Relaxed structures: HfO2

One point defect at a time was put into HfO2: O vacancy (3-fold site); O vacancy (4-fold site). The perfect cell has 24 atoms. Its lattice was held, and the atoms relaxed.

A neutral O vacancy (3-fold site) in HfO2 (Pca21), 24-atom cell, relaxed in PBEsol:
23
Lattice="0 5.0174 5.0416 0 -5.0174 5.0416 5.2279 -5.0174 0" pbc="T T T"
O 4.566 -5.375 1.9
O 3.822 -2.71 2.476
O 1.24 -2.299 2.461
Hf 5.082 -6.334 3.727
Hf 5.053 -1.359 3.733
Hf 2.442 -3.684 3.775
Hf 2.449 1.34 3.75
O 3.315 -5.379 4.438
O 0.671 -4.653 4.421
O 3.303 -0.365 4.441
O 0.698 0.381 4.446
O 4.014 -7.703 4.998
O 4.016 -2.708 4.998
O 1.386 -2.282 4.985
O 1.389 2.728 4.991
Hf 0.163 -3.685 6.237
Hf 2.778 -6.352 6.268
Hf 2.787 -1.364 6.26
Hf 0.182 1.347 6.273
O 4.49 -5.354 6.969
O 1.907 0.322 6.982
O 3.842 -2.707 7.519
O 1.216 -2.377 7.509

A neutral O vacancy (4-fold site) in HfO2 (Pca21), 24-atom cell, relaxed in PBEsol:
23
Lattice="0 5.0174 5.0416 0 -5.0174 5.0416 5.2279 -5.0174 0" pbc="T T T"
O 4.546 -5.409 1.893
O 3.836 -2.711 2.476
O 1.188 -2.321 2.474
Hf 5.041 -6.36 3.723
Hf 2.429 -3.671 3.759
Hf 5.04 -1.345 3.77
O 0.701 -4.671 4.449
O 3.302 -0.367 4.42
O 0.68 0.393 4.386
O 3.315 -5.362 4.457
O 4.004 -7.75 4.938
O 1.376 -2.305 4.999
O 1.401 2.717 4.995
O 3.991 -2.711 5.065
Hf 0.201 1.319 6.245
Hf 2.783 -6.351 6.257
Hf 0.174 -3.677 6.262
Hf 2.775 -1.358 6.303
O 1.948 -4.636 6.933
O 4.533 -5.358 6.978
O 1.939 0.365 6.971
O 1.23 -2.304 7.516
Hf 2.464 -3.663 8.772
